Relaxed structures: AuAg2GeSe4

One point defect at a time was put into AuAg2GeSe4: Ag-on-Ge antisite; He interstitial. The perfect cell has 32 atoms. Its lattice was held, and the atoms relaxed.

A neutral Ag-on-Ge antisite in AuAg2GeSe4 (I-4), 32-atom cell, relaxed in r2SCAN:
{"group": "I-4", "cell": {"a": 8.364, "c": 23.356}, "sites": [["Ag", "2c", 0, 0.5, 0.25], ["Ag", "4e", 0, 0, 0.2548], ["Ag", "4f", 0, 0.5, 0.0081], ["Ag", "8g", 0.2401, 0.7413, 0.3782], ["Au", "8g", 0.2199, 0.7396, 0.6287], ["Ge", "2a", 0, 0, 0], ["Ge", "2b", 0, 0, 0.5], ["Ge", "2d", 0, 0.5, 0.75], ["Se", "8g", 0.0046, 0.2379, 0.5568], ["Se", "8g", 0.007, 0.7365, 0.8088], ["Se", "8g", 0.009, 0.2557, 0.3143], ["Se", "8g", 0.0187, 0.7737, 0.062]]}

A neutral Ag-on-Ge antisite in AuAg2GeSe4 (I-4), 32-atom cell, relaxed in PBEsol:
{"group": "I-4", "cell": {"a": 8.255, "c": 23.306}, "sites": [["Ag", "2c", 0, 0.5, 0.25], ["Ag", "4e", 0, 0, 0.2528], ["Ag", "4f", 0, 0.5, 0.005], ["Ag", "8g", 0.2478, 0.7518, 0.3761], ["Au", "8g", 0.2395, 0.75, 0.626], ["Ge", "2a", 0, 0, 0], ["Ge", "2b", 0, 0, 0.5], ["Ge", "2d", 0, 0.5, 0.75], ["Se", "8g", 0.0002, 0.2601, 0.8101], ["Se", "8g", 0.0007, 0.7588, 0.5582], ["Se", "8g", 0.0026, 0.2535, 0.3133], ["Se", "8g", 0.0066, 0.7673, 0.0625]]}

A neutral He interstitial in AuAg2GeSe4 (I-4), 32-atom cell, relaxed in r2SCAN (doubtful: the cells may differ in a second way, such as a distortion that only some of them made, so their differences needn't come from the stated change):
33
Lattice="-5.9141 -5.9141 0 -5.9141 5.9141 0 5.9141 0 -11.6779" pbc="T T T"
Au 3.156 -2.736 -11.664
Se -4.528 -1.699 -10.321
Se -1.359 -4.369 -10.161
Se 1.381 -1.585 -10.211
Se -1.413 1.59 -10.187
Ag -3.204 0.042 -8.962
Ge -0.007 -2.947 -8.792
Ag 2.867 0.052 -8.784
Ge 0.011 2.965 -8.812
Se -1.431 -1.506 -7.525
Se -1.385 4.392 -7.452
Se -4.542 1.653 -7.351
He -1.602 1.373 -7.27
Se 1.347 1.605 -7.339
Au 0.18 -0.404 -5.976
Au -5.814 -0.142 -5.967
Ag -2.942 -2.882 -5.869
Ag -2.971 3.09 -5.748
Se -7.388 1.405 -4.437
Se -1.473 1.36 -4.413
Se -4.292 -1.291 -4.303
Se -4.303 4.62 -4.173
Ag -5.922 -2.948 -2.986
Ge -2.89 0.132 -2.973
Ge -8.78 0.177 -2.946
Ag -5.951 2.928 -2.891
Se -7.377 -1.229 -1.593
Se -1.503 -1.25 -1.57
Se -4.192 -4.331 -1.546
Se -4.185 1.532 -1.537
Au -8.517 -2.838 -0.063
Ag -11.65 0.129 -0.072
Ag -5.773 0.155 -0.032

A neutral He interstitial in AuAg2GeSe4 (I-4), 32-atom cell, relaxed in PBEsol:
33
Lattice="-5.8371 -5.8371 0 -5.8371 5.8371 0 5.8371 0 -11.6528" pbc="T T T"
Se -4.446 -1.58 -10.3
Se -1.357 -4.27 -10.158
Se 1.425 -1.5 -10.194
Se -1.395 1.561 -10.187
Ag -3.02 -0.042 -8.877
Ge 0.029 -2.87 -8.771
Ag 2.916 0.042 -8.757
Ge 0.026 2.958 -8.805
Se -1.339 -1.444 -7.406
Se -4.405 1.603 -7.378
Se 1.403 1.581 -7.354
Se -1.333 4.379 -7.381
He -1.522 1.438 -7.306
Ag -2.874 -2.834 -5.886
Au -5.729 0.02 -5.905
Au 0.188 -0.113 -5.841
Ag -2.93 3.06 -5.799
Se -7.321 1.397 -4.427
Se -1.461 1.384 -4.427
Se -4.275 -1.334 -4.344
Se -4.286 4.472 -4.203
Ag -5.831 -2.919 -2.984
Ge -2.861 0.069 -2.984
Ge -8.681 0.087 -2.93
Ag -5.89 2.874 -2.895
Se -7.273 -1.309 -1.553
Se -4.208 -4.334 -1.541
Se -1.489 -1.304 -1.546
Se -4.204 1.464 -1.546
Ag -5.767 -5.721 -0.066
Au -8.583 -2.867 -0.078
Au -2.822 -2.809 -0.021
Ag -5.753 0.105 -0.029
